Relaxed structures: HAlSO5

One point defect at a time was put into HAlSO5: Al vacancy; H interstitial. The perfect cell has 32 atoms. Its lattice was held, and the atoms relaxed.

HAlSO5 (C2/c), relaxed in PBEsol (our DFT code):
{"group": "C2/c", "cell": {"a": 7.139, "b": 7.063, "c": 7.025, "beta": 119.24}, "sites": [["Al", "4a", 0, 0, 0], ["H", "4e", 0, 0.2245, 0.75], ["O", "4e", 0, 0.0858, 0.75], ["O", "8f", 0.0015, 0.2564, 0.0779], ["O", "8f", 0.1881, 0.4965, 0.8454], ["S", "4e", 0, 0.377, 0.25]]}

A neutral Al vacancy in HAlSO5 (C2/c), 32-atom cell, spin-polarized, relaxed in PBEsol (our DFT code):
{"group": "P-1", "cell": {"a": 7.063, "b": 7.076, "c": 7.139, "alpha": 91.12, "beta": 90.0, "gamma": 119.94}, "sites": [["Al", "1h", 0.5, 0.5, 0.5], ["Al", "2i", 0.2561, 0.0147, 0.2426], ["H", "2i", 0.0863, 0.2519, 0.9286], ["H", "2i", 0.3831, 0.7095, 0.6805], ["O", "2i", 0.0367, 0.0911, 0.2864], ["O", "2i", 0.0596, 0.7715, 0.1054], ["O", "2i", 0.1088, 0.6649, 0.7439], ["O", "2i", 0.1517, 0.8429, 0.4583], ["O", "2i", 0.2109, 0.4385, 0.4526], ["O", "2i", 0.3009, 0.1388, 0.0014], ["O", "2i", 0.3274, 0.5708, 0.047], ["O", "2i", 0.3905, 0.3106, 0.7088], ["O", "2i", 0.4686, 0.9253, 0.21], ["O", "2i", 0.4703, 0.266, 0.3533], ["S", "2i", 0.0011, 0.7423, 0.6185], ["S", "2i", 0.4868, 0.2464, 0.8636]]}

A neutral Al vacancy in HAlSO5 (C2/c), 32-atom cell, spin-polarized, relaxed in r2SCAN (VASP):
{"group": "P-1", "cell": {"a": 7.03, "b": 7.049, "c": 7.101, "alpha": 90.96, "beta": 90.0, "gamma": 119.91}, "sites": [["Al", "1c", 0, 0.5, 0], ["Al", "2i", 0.2409, 0.988, 0.2586], ["H", "2i", 0.2343, 0.3393, 0.4266], ["H", "2i", 0.3285, 0.716, 0.1754], ["O", "2i", 0.0565, 0.0952, 0.7774], ["O", "2i", 0.077, 0.6861, 0.7863], ["O", "2i", 0.1788, 0.8739, 0.5], ["O", "2i", 0.2048, 0.7371, 0.1447], ["O", "2i", 0.225, 0.4364, 0.9502], ["O", "2i", 0.2368, 0.5676, 0.5438], ["O", "2i", 0.2974, 0.1511, 0.0386], ["O", "2i", 0.3026, 0.2525, 0.3859], ["O", "2i", 0.4441, 0.3368, 0.7566], ["O", "2i", 0.4557, 0.9124, 0.7158], ["S", "2i", 0.2399, 0.7523, 0.6335], ["S", "2i", 0.257, 0.2576, 0.8784]]}

A neutral H interstitial in HAlSO5 (C2/c), 32-atom cell, relaxed in PBEsol (our DFT code) (doubtful: the cell's symmetry or starting geometry may have kept it from a lower structure):
33
Lattice="0 -7.0631 0 -0.1431 -3.5315 -6.13 7.1394 0 -0.0058" pbc="T T T"
Al 3.343 -7.17 -6.024
O 6.711 -8.808 -5.721
O 3.085 -5.312 -5.649
O 5.083 -7.036 -5.278
O 1.558 -3.441 -5.145
H 2.207 -8.732 -4.707
S 6.084 -7.966 -4.664
O 2.468 -7.789 -4.569
H 6.319 -5.192 -4.582
S 2.516 -4.434 -4.581
O 6.172 -4.223 -4.649
O -0.052 -7.102 -3.991
O 3.573 -3.624 -3.919
O 5.432 -8.854 -3.669
O 1.835 -5.287 -3.573
Al 5.313 -3.615 -3.187
Al 1.66 -7.104 -3.058
O 5.094 -5.38 -2.555
O 1.517 -1.879 -2.533
O 3.407 -7.1 -2.202
O 6.847 -3.499 -2.09
H 3.549 -2.26 -2.052
O 4.33 -2.704 -1.603
O 0.886 -6.483 -1.517
S 4.455 -6.275 -1.549
S 0.854 -2.747 -1.5
H 1.128 -5.537 -1.388
H 4.877 -1.905 -1.286
O 5.469 -7.276 -1.02
O 1.898 -3.73 -1.003
O 3.885 -5.43 -0.455
O 0.372 -1.87 -0.392
Al 0.015 -0.038 -0.024
